Crystal record: TiMoPtAl5 (Pmm2)

The starting structure is that of TiMoAl6 (P4/mmm), with 1/6 of the Al replaced by Pt in one ordered arrangement.

r2SCAN: meta-GGA DFT (our DFT code), gave the structure
HSE06: hybrid DFT (our DFT code), relaxed for itself
PBEsol: plane-wave DFT (our DFT code), relaxed for itself

Computing times, on virtual CPUs of a shared AMD EPYC server
Method | k-points | One run
r2SCAN (our DFT code) | 9×10×4 | 73 s on 1 CPU
PBEsol (our DFT code) | 9×10×4 | 44 s on 1 CPU
mBEEF (VASP) | 9×10×4 | not given
r2SCAN+rVV10 (our DFT code) | 9×10×4 | 44 s on 1 CPU
HSE06 (our DFT code) | 7×8×3 | 79 s on 2 CPUs
HISS (our DFT code) | 7×8×3 | 84 s on 2 CPUs
PBEsol+DMFT (w2dynamics) | 10×10×4 | not given
One run is the wall time to compute the 8-atom cell from scratch, at fixed geometry with those k-points, plus any analysis of its bands, orbitals and charges, which differs between methods. DMFT's k-points and times are for primitive cells, which can have fewer atoms, and one run covers its bands and all the iterations of its loop.

The resistivity is only the part that phonons cause in a perfect, ordered crystal, by the Boltzmann equation with harmonic phonons and no thermal expansion. In tests, half of 74 compounds measured 1.1 to 2 times r2SCAN's value, or 1.2 to 2.1 times PBEsol's, in part from their defects. A quarter measured more, carbides often several times as much, and a few about a third less than was computed. Spin-orbit coupling is left out, and can matter with Pt: in tests with Ta, W, Re, Ir and Pt, leaving it out put the resistivity 4 to 36% low. The mean over directions is the inverse of the mean conductivity, and is near a polycrystal's value. HSE06 tends to make a metal's bands too wide and its moments too large, so a GGA is often nearer to measurement.

The crystal is orthorhombic (Pmm2). Its primitive cell in POSCAR format:
TiMoPtAl5
1.0
3.8536 0 0
0 3.6678 0
0 0 8.5502
Al Ti Mo Pt
5 1 1 1
Direct
0.5 0.5 0.9804
0 0 0.5168
0 0.5 0.249
0.5 0 0.2489
0 0.5 0.7572
0.5 0.5 0.4973
0 0 0.0092
0.5 0 0.7411

Property | r2SCAN | HSE06 | PBEsol
Formation energy (eV/atom) | −0.530 | −0.549 | −0.490
Volume per atom (Å³) | 15.11 | 15.07 | 14.99
Resistivity from phonons at 300 K (mean over directions), in μΩ cm | 64.2 | n/a | 65.9
Bulk modulus (GPa) | n/a | n/a | 146

It has no band gap in r2SCAN. It has none in HSE06 or HISS either. The force field EAM has no result, as it relaxes the crystal to another structure. Dynamical mean-field theory (PBEsol+DMFT in w2dynamics; U = 3.2 eV and J = 0.53 eV on Mo d; U = 3.7 eV and J = 0.57 eV on Ti d) describes the paramagnet at 600 K. Such results depend on U and J. The paramagnet is a Fermi liquid. It has a mass enhancement of 1.1 and no large unscreened d moment.

At 0 K, r2SCAN finds no imaginary vibration in a supercell of 256 atoms.